Computed properties of MgSnCSe (R3m)

The starting structure is that of InP (F-43m), with In replaced by equal parts of Mg and Sn and P replaced by equal parts of C and Se in one ordered arrangement.

How was it computed?
Structure relaxed by PBEsol in the program VASP. Also run on that structure: the hybrid HSE06 (VASP). Relaxed separately: the machine-learned potential MACE-MPA-0 and rSCAN (VASP).

Computing times, on virtual CPUs of a shared server
Method | k-points | One run
PBEsol (VASP) | 8×8×8 | 35 s on 1 CPU
rSCAN (VASP) | 8×8×8 | 91 s on 1 CPU
HSE06 (VASP) | 5×5×5 | 3.5 min on 2 CPUs
MACE-MPA-0 | n/a | under 1 s on 1 CPU
One run is the wall time to compute the 4-atom cell from scratch, at fixed geometry with those k-points, plus any analysis of its bands, orbitals and charges, which differs between methods.

The formation energy's elemental references include diamond-cubic C.

What does the calculation predict?
Band gap (eV): PBEsol gives 0.00, HSE06 gives 0.20, rSCAN gives 0.00
Formation energy (eV/atom): PBEsol gives 0.400, MACE-MPA-0 gives 0.278, rSCAN gives 0.305
Volume per atom (Å³): PBEsol gives 21.60, MACE-MPA-0 gives 22.02, rSCAN gives 21.81
Bulk modulus (GPa): PBEsol gives 50, MACE-MPA-0 gives 54
Shear modulus (GPa): PBEsol gives 16, MACE-MPA-0 gives 17
Debye temperature from elasticity (K): PBEsol gives 225, MACE-MPA-0 gives 232

It has no band gap in PBEsol.

What is known of its stability?
At 0 K, PBEsol finds no imaginary vibration at the zone centre. In PBEsol it is unstable against its elements.

Where are the atoms?
The crystal is trigonal (R3m). Its primitive cell in POSCAR format:
MgSnCSe
1.0
1.9234 0 3.3314
3.8467 0 0
-1.9234 6.7436 1.1105
C Mg Se Sn
1 1 1 1
Direct
0.8725 0.255 0.3826
0.5226 0.9548 0.4323
0.3828 0.2344 0.8516
0.9721 0.0557 0.0836

Mg has 3 C at 2.25 and 1 Se at 2.83 Å; Sn has 1 C at 2.02 and 3 Se at 2.72 Å.